Relaxed structures: EuZnSbF

Films of EuZnSbF were cut with (100) or (101) faces. Each has the bulk's composition, and bare surfaces. The in-plane lattice was held at the bulk's, and all atoms relaxed.

The (100) surface of EuZnSbF (P4/nmm), 8.5 Å film, spin-polarized, relaxed in PBEsol:
16
Lattice="4.233 0 0 0 9.0766 0 0 0 19.3538" pbc="T T F"
Sb 0 1.724 6.241
Zn 2.116 0.331 6.711
F 2.116 4.644 6.699
Eu 0 5.657 6.797
Zn 0 0.163 8.486
Sb 2.116 7.463 8.547
Eu 2.116 3.059 8.621
F 0 4.441 8.766
F 2.116 4.636 10.587
Eu 0 6.017 10.733
Sb 0 1.614 10.807
Zn 2.116 8.913 10.867
Eu 2.116 3.419 12.557
Zn 0 8.745 12.642
F 0 4.432 12.655
Sb 2.116 7.353 13.112

The (101) surface of EuZnSbF (P4/nmm), 7.7 Å film, spin-polarized, relaxed in PBEsol:
16
Lattice="10.0151 0 0 0 4.233 0 0 0 20.1845" pbc="T T F"
Sb 7.581 0 6.358
Zn 8.701 2.116 7.31
F 3.959 0 7.399
Eu 5.297 2.116 7.851
Eu 1.973 0 8.666
Zn 8.132 0 9.009
F 3.111 2.116 9.108
Sb 9.752 2.116 9.778
Sb 5.788 0 10.406
F 2.414 0 11.077
Zn 7.409 2.116 11.175
Eu 3.552 2.116 11.519
Eu 0.228 0 12.334
F 1.566 2.116 12.786
Zn 6.839 0 12.874
Sb 7.959 2.116 13.827
